Relaxed structures: Hf7TaC6N2

One point defect at a time was put into Hf7TaC6N2: Hf vacancy (site 1 of 7); Hf vacancy (site 7 of 7). The perfect cell has 48 atoms. Its lattice was held, and the atoms relaxed.

A neutral Hf vacancy (site 1 of 7) in Hf7TaC6N2 (Cm), 48-atom cell, relaxed in r2SCAN:
47
Lattice="-4.8674 2.8102 0 4.8674 2.8102 0 0 1.8735 -21.2018" pbc="T T T"
N 1.622 2.699 -19.776
N -1.526 2.866 -19.776
N -0.096 5.676 -19.776
Hf -3.245 3.709 -18.628
Hf 0.033 3.767 -18.628
Hf 3.212 3.767 -18.628
C 0 1.873 -17.222
C -1.623 4.684 -17.222
C 1.622 4.684 -17.221
Hf -1.616 2.814 -15.947
Hf 1.622 2.802 -15.947
Hf -0.007 5.624 -15.947
N -3.245 3.745 -14.599
N 0.002 3.748 -14.598
N 3.243 3.748 -14.598
Hf 0 1.874 -13.224
Hf -1.622 4.684 -13.224
Hf 1.622 4.684 -13.226
C -1.623 2.81 -11.971
C 1.622 2.81 -11.97
C 0 5.62 -11.971
Hf -3.245 3.747 -10.573
Hf 0 3.746 -10.573
Hf 3.245 3.746 -10.573
C 0 1.873 -9.249
C -1.622 4.683 -9.249
C 1.622 4.684 -9.249
Hf -1.622 2.81 -7.919
Hf 1.622 2.81 -7.908
Hf 0 5.62 -7.919
C -3.245 3.749 -6.539
C 0.002 3.746 -6.539
C 3.243 3.746 -6.539
Ta -0.016 1.864 -5.287
Ta -1.606 4.674 -5.287
Ta 1.622 4.703 -5.287
C -1.623 2.81 -4.05
C 1.622 2.81 -4.014
C 0 5.62 -4.05
Hf 0.03 3.73 -2.628
Hf 3.215 3.73 -2.628
Hf -3.245 3.781 -2.629
C -0.09 1.821 -1.359
C -1.532 4.632 -1.359
C 1.622 4.788 -1.359
Hf -1.623 2.811 -0.071
Hf 0 5.621 -0.071

A neutral Hf vacancy (site 1 of 7) in Hf7TaC6N2 (Cm), 48-atom cell, relaxed in PBEsol:
47
Lattice="-4.8387 2.7936 0 4.8387 2.7936 0 0 1.8624 -21.0576" pbc="T T T"
N 1.613 2.692 -19.662
N -1.525 2.844 -19.661
N -0.088 5.638 -19.661
Hf -3.226 3.687 -18.498
Hf 0.033 3.745 -18.499
Hf 3.193 3.745 -18.499
C 0 1.862 -17.115
C -1.613 4.656 -17.115
C 1.613 4.656 -17.108
Hf -1.606 2.797 -15.836
Hf 1.613 2.786 -15.836
Hf -0.007 5.591 -15.836
N -3.226 3.722 -14.498
N 0.002 3.726 -14.498
N 3.224 3.726 -14.498
Hf 0 1.862 -13.144
Hf -1.613 4.656 -13.144
Hf 1.613 4.656 -13.145
C -1.613 2.793 -11.882
C 1.613 2.793 -11.882
C 0 5.587 -11.882
Hf -3.226 3.725 -10.506
Hf 0 3.724 -10.506
Hf 3.226 3.724 -10.506
C 0 1.862 -9.183
C -1.613 4.656 -9.183
C 1.613 4.656 -9.183
Hf -1.613 2.794 -7.862
Hf 1.613 2.794 -7.854
Hf 0 5.587 -7.862
C -3.226 3.728 -6.494
C 0.002 3.723 -6.494
C 3.223 3.723 -6.494
Ta -0.014 1.855 -5.247
Ta -1.598 4.648 -5.247
Ta 1.613 4.673 -5.247
C -1.613 2.794 -4.014
C 1.613 2.794 -3.985
C 0 5.588 -4.014
Hf 0.026 3.709 -2.611
Hf 3.199 3.709 -2.611
Hf -3.226 3.755 -2.611
C -0.076 1.819 -1.348
C -1.537 4.612 -1.348
C 1.613 4.744 -1.348
Hf -1.613 2.794 -0.05
Hf 0 5.588 -0.05

A neutral Hf vacancy (site 7 of 7) in Hf7TaC6N2 (Cm), 48-atom cell, relaxed in r2SCAN:
47
Lattice="-4.8674 2.8102 0 4.8674 2.8102 0 0 1.8735 -21.2018" pbc="T T T"
N 0 5.621 -19.865
N -1.622 2.81 -19.838
N 1.622 2.81 -19.838
Hf 0 3.736 -18.554
Hf -3.236 3.752 -18.553
Hf 3.236 3.752 -18.553
C 0 1.872 -17.235
C -1.621 4.684 -17.234
C 1.621 4.684 -17.234
Hf -1.622 2.81 -15.932
Hf 1.622 2.81 -15.932
Hf 0 5.62 -15.936
N -3.245 3.746 -14.585
N 0 3.747 -14.585
N 3.245 3.746 -14.585
Hf 0 1.873 -13.227
Hf -1.622 4.683 -13.227
Hf 1.622 4.683 -13.227
C -1.622 2.81 -11.968
C 1.622 2.81 -11.968
C 0 5.62 -11.967
Hf -3.245 3.746 -10.571
Hf 0 3.746 -10.563
Hf 3.245 3.746 -10.571
C 0 1.875 -9.251
C -1.621 4.683 -9.251
C 1.621 4.683 -9.251
Hf -1.634 2.803 -7.905
Hf 1.634 2.803 -7.905
Hf 0 5.634 -7.905
C -3.245 3.747 -6.558
C 3.245 3.747 -6.558
C 0 3.747 -6.531
Ta 0 1.911 -5.257
Ta -1.591 4.666 -5.256
Ta 1.591 4.666 -5.256
C -1.686 2.774 -4.092
C 1.686 2.774 -4.092
C 0 5.694 -4.092
Hf -3.245 3.748 -2.678
Hf 3.245 3.748 -2.678
C 0 1.778 -1.25
C -1.705 4.732 -1.25
C 1.705 4.732 -1.25
Hf -1.581 2.835 -0.114
Hf 1.581 2.835 -0.114
Hf 0 5.573 -0.113

A neutral Hf vacancy (site 7 of 7) in Hf7TaC6N2 (Cm), 48-atom cell, relaxed in PBEsol:
47
Lattice="-4.8387 2.7936 0 4.8387 2.7936 0 0 1.8624 -21.0576" pbc="T T T"
N -1.613 2.793 -19.719
N 1.613 2.793 -19.719
N 0 5.587 -19.742
Hf -3.217 3.729 -18.433
Hf 0 3.715 -18.433
Hf 3.217 3.729 -18.433
C 0 1.86 -17.121
C -1.612 4.657 -17.121
C 1.612 4.657 -17.121
Hf -1.613 2.793 -15.822
Hf 1.613 2.793 -15.822
Hf 0 5.587 -15.825
N -3.226 3.724 -14.486
N 0 3.725 -14.485
N 3.226 3.724 -14.486
Hf 0 1.862 -13.144
Hf -1.613 4.656 -13.144
Hf 1.613 4.656 -13.144
C -1.613 2.793 -11.879
C 1.613 2.793 -11.879
C 0 5.587 -11.878
Hf -3.226 3.724 -10.501
Hf 0 3.725 -10.495
Hf 3.226 3.724 -10.501
C 0 1.864 -9.184
C -1.611 4.655 -9.184
C 1.611 4.655 -9.184
Hf -1.623 2.788 -7.847
Hf 1.623 2.788 -7.847
Hf 0 5.599 -7.847
C -3.226 3.725 -6.508
C 0 3.725 -6.49
C 3.226 3.725 -6.508
Ta 0 1.897 -5.22
Ta -1.583 4.639 -5.22
Ta 1.583 4.639 -5.22
C -1.663 2.765 -4.056
C 1.663 2.765 -4.056
C 0 5.645 -4.056
Hf -3.226 3.725 -2.653
Hf 3.226 3.725 -2.653
C 0 1.779 -1.257
C -1.685 4.698 -1.257
C 1.685 4.698 -1.257
Hf -1.575 2.816 -0.098
Hf 1.575 2.816 -0.098
Hf 0 5.544 -0.098
